Relaxed structures: WPtNi

Films of WPtNi with (100) faces were cut to different thicknesses. Each has the bulk's composition, and bare surfaces. Indices refer to the conventional cell of the ordered crystal (Imm2). The in-plane lattice was held at the bulk's, and all atoms relaxed.

The (100) surface of WPtNi (Imm2), 4.1 Å film, relaxed in PBEsol (GPAW):
9
Lattice="3.7594 0 0 0 7.9918 0 0 0 15.7145" pbc="T T F"
Pt 1.88 6.675 6.494
Ni 1.88 1.274 6.647
W 1.88 4.059 6.703
Pt 0 2.585 7.857
Ni 0 5.371 7.857
W 0 7.986 7.857
W 1.88 4.059 9.011
Ni 1.88 1.274 9.068
Pt 1.88 6.675 9.221

The (100) surface of WPtNi (Imm2), 5.4 Å film, relaxed in PBEsol (GPAW):
12
Lattice="3.7594 0 0 0 7.9918 0 0 0 17.0717" pbc="T T F"
Pt 1.88 6.635 6.547
Ni 1.88 1.248 6.63
W 1.88 4.062 6.854
Pt 0 2.636 7.621
W 0 0.037 7.697
Ni 0 5.36 7.798
Ni 1.88 1.364 9.274
W 1.88 4.033 9.375
Pt 1.88 6.632 9.451
W 0 0.066 10.218
Ni 0 5.244 10.442
Pt 0 2.639 10.525

The (100) surface of WPtNi (Imm2), 6.8 Å film, relaxed in PBEsol (GPAW):
15
Lattice="3.7594 0 0 0 7.9918 0 0 0 18.4289" pbc="T T F"
Pt 1.88 6.643 6.558
Ni 1.88 1.269 6.692
W 1.88 4.033 6.678
Pt 0 2.655 7.703
W 0 0.037 7.753
Ni 0 5.302 7.778
Ni 1.88 1.35 9.214
W 1.88 4.035 9.214
Pt 1.88 6.684 9.214
W 0 0.037 10.676
Pt 0 2.655 10.726
Ni 0 5.302 10.651
Ni 1.88 1.269 11.737
W 1.88 4.033 11.75
Pt 1.88 6.643 11.871
